Crystal record: Ir4Mg3In5 (P-43m)

This crystal was modelled from PtIn2 (Fm-3m) by replacing 37.5% of the In by Mg in an ordered pattern, then replacing Pt by Ir.

Structure relaxed by r2SCAN in our DFT code. Relaxed separately: the hybrid HISS (our DFT code) and PBEsol (our DFT code).

Computing times, on virtual CPUs of a shared AMD EPYC server
Method | k-points | One run
r2SCAN (our DFT code) | 6×6×6 | 78 s on 1 CPU
PBEsol (our DFT code) | 6×6×6 | 43 s on 1 CPU
OFR2 (VASP) | 6×6×6 | not given
r2SCAN+rVV10 (our DFT code) | 6×6×6 | 36 s on 1 CPU
HISS (our DFT code) | 6×6×6 | 54 s on 12 CPUs
One run is the wall time to compute the 12-atom cell from scratch, at fixed geometry with those k-points, plus any analysis of its bands, orbitals and charges, which differs between methods.

HISS tends to make a metal's bands too wide and its moments too large, so a GGA is often nearer to measurement. HISS is a doubly range-separated hybrid on PBE, with exact exchange only at middle range. The density of states is a broadened average over interpolated bands, and can be 20% or more from the value at the Fermi level itself.

The crystal is cubic (P-43m). Its primitive cell in extended XYZ format, in Å:
12
Lattice="0 0 -6.2887 0 -6.2887 0 -6.2887 0 0" pbc="T T T"
In -4.717 -4.717 -4.717
In -1.572 -1.572 -4.717
In -1.572 -4.717 -1.572
In -4.717 -1.572 -1.572
In -4.717 -1.572 -4.717
Mg -1.572 -1.572 -1.572
Mg -4.717 -4.717 -1.572
Mg -1.572 -4.717 -4.717
Ir -6.285 -0.004 -6.285
Ir -3.148 -3.14 -6.285
Ir -3.148 -0.004 -3.148
Ir -6.285 -3.14 -3.148

Property | Method and value
Formation energy (eV/atom) | r2SCAN gives −0.278, PBEsol gives −0.151
Volume per atom (Å³) | r2SCAN gives 20.73, HISS gives 20.55, PBEsol gives 20.51
Bulk modulus (GPa) | PBEsol gives 105
Density of states within 0.4 eV of E_F (states/eV per atom) | r2SCAN gives 0.38, HISS gives 0.33, PBEsol gives 0.40
Highest phonon at Γ (cm⁻¹) | r2SCAN gives 252, PBEsol gives 252

It has no band gap in r2SCAN, and the states at the Fermi level are mainly In p and Ir d. It has none in HISS either.

At 0 K, r2SCAN finds no imaginary vibration at the zone centre.